Ta2Ti3 (C2/m)

This crystal was derived from Ta2Al3 (C2/m) by replacing Al by Ti.

The geometry is from r2SCAN (VASP, 500 eV cutoff) under symmetry constraints. Values from PBEsol (GPAW) and the machine-learned potential MACE-MPA-0 follow a separate relaxation.

Computing times, on virtual CPUs of a shared Intel Xeon server
Method | k-points | One run
r2SCAN (VASP) | 11×11×8 | not given
r2SCAN (GPAW) | 11×11×8 | 8.3 min on 8 CPUs
PBEsol (GPAW) | 11×11×8 | 2.7 min on 8 CPUs
MACE-MPA-0 | n/a | under 1 s on 1 CPU
One run is the wall time to compute the 5-atom cell from scratch, at fixed geometry with those k-points, plus any analysis of its bands, orbitals and charges, which differs between methods.

The cell's proportions changed by 25% as it relaxed. A machine-learned potential finds that this structure, once disturbed, distorts and gains at least 12 meV per atom. The density of states is a broadened average over interpolated bands, and can be 20% or more from the value at the Fermi level itself.

Property | r2SCAN | PBEsol | MACE-MPA-0
Formation energy (eV/atom) | 0.099 | 0.079 | 0.066
Volume per atom (Å³) | 17.58 | 16.99 | 17.57
Bulk modulus (GPa) | n/a | n/a | 131
Density of states at E_F (states/eV per atom) | 1.80 | 1.84 | n/a

It has no band gap in r2SCAN, and the states at the Fermi level are mainly Ti d and Ta d.

At 0 K, MACE-MPA-0 finds no imaginary vibration in a supercell of 40 atoms. In r2SCAN it is unstable against its elements.

The crystal is monoclinic, C2/m (No. 12), with a = 10.225 Å, b = 3.326 Å, c = 7.198 Å, β = 134.1°. Its sites are Ti 2a (0, 0, 0), 4i (0.5955, 0, 0.404); Ta 4i (0.7981, 0, 0.193).